Crystal record: Sc3YBN5 (R3m)

Sc3YBN5 was modelled from Sc3InAlN5 (R3m; itself made from ScN by substitution) by replacing In by Y, then replacing Al by B.

How was it computed?
We optimised the atoms and lattice with plane-wave PBE, keeping the symmetry. For comparison we relaxed it with the machine-learned potential PET-MAD-S 1.6 and r2SCAN.

Computing times, on virtual CPUs of a shared Intel Xeon (Granite Rapids) server
Method | k-points | One run
PBE | 11×11×11 | 2.6 min on 1 CPU
r2SCAN | 11×11×11 | 2.6 min on 1 CPU
PET-MAD-S 1.6 | n/a | 1.2 s on 1 CPU
One run is the wall time to compute the 10-atom cell from scratch, at fixed geometry with those k-points, plus any analysis of its bands, orbitals and charges, which differs between methods.

A machine-learned potential finds that this structure, once disturbed, distorts and gains at least 430 meV per atom. The density of states is a broadened average over interpolated bands, and can be 20% or more from the value at the Fermi level itself.

What does the calculation predict?
Property | PBE | PET-MAD-S 1.6 | r2SCAN
Band gap (eV) | 0.00 | n/a | 0.33
Formation energy (eV/atom) | −1.052 | −1.295 | −1.278
Volume per atom (Å³) | 10.91 | 10.84 | 10.82
Density of states at E_F (states/eV per atom) | 0.01 | n/a | n/a
Highest phonon at Γ (cm⁻¹) | 691 | 664 | n/a

It has no band gap in PBE.

What is known of its stability?
At 0 K, PBE finds it unstable, with imaginary vibration at the zone centre (down to 529i cm⁻¹).

Where are the atoms?
data_Sc3YBN5
_symmetry_space_group_name_H-M 'R3m'
_symmetry_Int_Tables_number 160
_cell_length_a 3.166
_cell_length_b 3.166
_cell_length_c 37.707
_cell_angle_alpha 90
_cell_angle_beta 90
_cell_angle_gamma 120
loop_
_atom_site_label
_atom_site_fract_x
_atom_site_fract_y
_atom_site_fract_z
N1 0 0 0.6938
N2 0 0 0.0963
N3 0 0 0.5082
N4 0 0 0.9093
N5 0 0 0.2926
B1 0 0 0.6009
Sc1 0 0 0.9922
Sc2 0 0 0.395
Sc3 0 0 0.2096
Y1 0 0 0.8022